Relaxed structures: Ca2HfZrSb4

One point defect at a time was put into Ca2HfZrSb4: Hf-on-Zr antisite; Zr-on-Hf antisite. The perfect cell has 32 atoms. Its lattice was held, and the atoms relaxed.

A neutral Hf-on-Zr antisite in Ca2HfZrSb4 (P2/m), 32-atom cell, relaxed in r2SCAN:
{"group": "C2/m", "cell": {"a": 14.621, "b": 16.865, "c": 8.782, "beta": 123.73}, "sites": [["Ca", "2a", 0, 0, 0], ["Ca", "2b", 0, 0.5, 0], ["Ca", "4g", 0, 0.249, 0], ["Ca", "8j", 0.2498, 0.375, 0.9999], ["Hf", "2c", 0, 0, 0.5], ["Hf", "8j", 0.2498, 0.3749, 0.5001], ["Sb", "4i", 0.2413, 0, 0.7239], ["Sb", "4i", 0.2427, 0.5, 0.7253], ["Sb", "8j", 0.0087, 0.1241, 0.2751], ["Sb", "8j", 0.0089, 0.3749, 0.2732], ["Sb", "8j", 0.2428, 0.25, 0.7254], ["Zr", "2d", 0, 0.5, 0.5], ["Zr", "4h", 0, 0.2502, 0.5]]}

A neutral Hf-on-Zr antisite in Ca2HfZrSb4 (P2/m), 32-atom cell, relaxed in PBEsol:
{"group": "C2/m", "cell": {"a": 14.376, "b": 16.539, "c": 8.71, "beta": 123.52}, "sites": [["Ca", "2a", 0, 0, 0], ["Ca", "2b", 0, 0.5, 0], ["Ca", "4g", 0, 0.2491, 0], ["Ca", "8j", 0.2499, 0.375, 0], ["Hf", "2c", 0, 0, 0.5], ["Hf", "8j", 0.2496, 0.3748, 0.5001], ["Sb", "4i", 0.242, 0, 0.7254], ["Sb", "4i", 0.2433, 0.5, 0.727], ["Sb", "8j", 0.0079, 0.3749, 0.2714], ["Sb", "8j", 0.0081, 0.1243, 0.2736], ["Sb", "8j", 0.2433, 0.25, 0.7272], ["Zr", "2d", 0, 0.5, 0.5], ["Zr", "4h", 0, 0.2504, 0.5]]}

A neutral Zr-on-Hf antisite in Ca2HfZrSb4 (P2/m), 32-atom cell, relaxed in r2SCAN:
{"group": "C2/m", "cell": {"a": 14.621, "b": 16.865, "c": 8.782, "beta": 123.73}, "sites": [["Ca", "2a", 0, 0, 0], ["Ca", "2b", 0, 0.5, 0], ["Ca", "4g", 0, 0.249, 0], ["Ca", "8j", 0.2498, 0.375, 0.9999], ["Hf", "2c", 0, 0, 0.5], ["Hf", "4h", 0, 0.2502, 0.5], ["Sb", "4i", 0.2412, 0, 0.7263], ["Sb", "4i", 0.2426, 0.5, 0.7278], ["Sb", "8j", 0.0072, 0.1249, 0.2751], ["Sb", "8j", 0.0074, 0.3741, 0.2732], ["Sb", "8j", 0.2411, 0.25, 0.7263], ["Zr", "2d", 0, 0.5, 0.5], ["Zr", "8j", 0.2498, 0.3751, 0.5001]]}

A neutral Zr-on-Hf antisite in Ca2HfZrSb4 (P2/m), 32-atom cell, relaxed in PBEsol:
{"group": "C2/m", "cell": {"a": 14.376, "b": 16.539, "c": 8.71, "beta": 123.52}, "sites": [["Ca", "2a", 0, 0, 0], ["Ca", "2b", 0, 0.5, 0], ["Ca", "4g", 0, 0.2491, 0], ["Ca", "8j", 0.2499, 0.125, 0.9999], ["Hf", "2c", 0, 0, 0.5], ["Hf", "4h", 0, 0.2503, 0.5], ["Sb", "4i", 0.2419, 0, 0.7278], ["Sb", "4i", 0.2431, 0.5, 0.7295], ["Sb", "8j", 0.0066, 0.3743, 0.2714], ["Sb", "8j", 0.007, 0.1249, 0.2738], ["Sb", "8j", 0.2419, 0.2499, 0.7277], ["Zr", "2d", 0, 0.5, 0.5], ["Zr", "8j", 0.2494, 0.3752, 0.5]]}
